Crystal record: In2Ga2Al2Sb5As (P1)

In2Ga2Al2Sb5As was derived from InGaAlP3 (Cc; itself made from InP by substitution) by replacing P by As, then replacing 83.3% of the As by Sb in an ordered pattern.

The geometry is from HSE06 (our DFT code, 420 eV cutoff). Single-point runs followed with G0W0@HSE06 (VASP).

Computing times, on virtual CPUs of a shared Intel Xeon server
Method | k-points | One run
HSE06 (our DFT code) | 2×2×2 | 2.6 min on 1 CPU
r2SCAN (our DFT code) | 4×4×4 | 3.6 min on 2 CPUs
TASK (GPAW) | 4×4×4 | not given
SCAN0 (VASP) | 2×2×2 | not given
G0W0@HSE06 (VASP) | 2×2×2 | not given
evGW@r2SCAN (VASP) | 2×2×2 | not given
One run is the wall time to compute the 12-atom cell from scratch, at fixed geometry with those k-points, plus any analysis of its bands, orbitals and charges, which differs between methods. Semilocal runs correct the energies, forces and stresses of HSE06 (our DFT code) for a coarse k-mesh, and a single run's time leaves them out.

The G0W0@HSE06 gap is rough, as its basis and k-mesh aren't fully converged. Spin-orbit coupling is left out of the properties listed below, though the crystal holds Sb. The HSE06 k-mesh is coarse, which can put its gap about 0.05 eV off.

The crystal is triclinic (P1). Its primitive cell in extended XYZ format, in Å:
12
Lattice="3.7975 -6.5773 0.0067 3.8029 6.5805 0.004 -2.5234 -0.0025 7.1451" pbc="T T T"
Al 4.491 0.97 3.541
Al 5.692 -1.09 0.149
Sb 1.961 -3.409 2.647
Sb 0.701 3.434 6.221
Sb 1.945 1.22 2.767
Sb 4.341 1.045 6.215
Sb 0.69 -1.204 6.339
As 5.609 -1.083 2.651
Ga 3.182 3.239 7.137
Ga 4.481 -3.132 3.55
In -0.626 1.134 7.125
In 0.542 -1.12 3.532

Method | Band gap (eV) | Formation energy (eV/atom) | Volume per atom (Å³)
HSE06 | 0.86 | −0.279 | 29.79
G0W0@HSE06 | 1.02 | n/a | n/a

In HSE06 the gap is direct. evGW@r2SCAN tends to overestimate gaps. The self-consistent evGW@r2SCAN in the program VASP gives a band gap of 0.98 eV. PBEsol in our DFT code disagrees on the band gap, giving 0.14 eV. Local-orbital LDA in the program CP2K disagrees on the band gap, giving 0.22 eV.

At 0 K, HSE06 finds no imaginary vibration at the zone centre. Its HSE06 energy of mixing from InGaAlAs3 and InGaAlSb3 in the Cc structure is +8 meV/atom.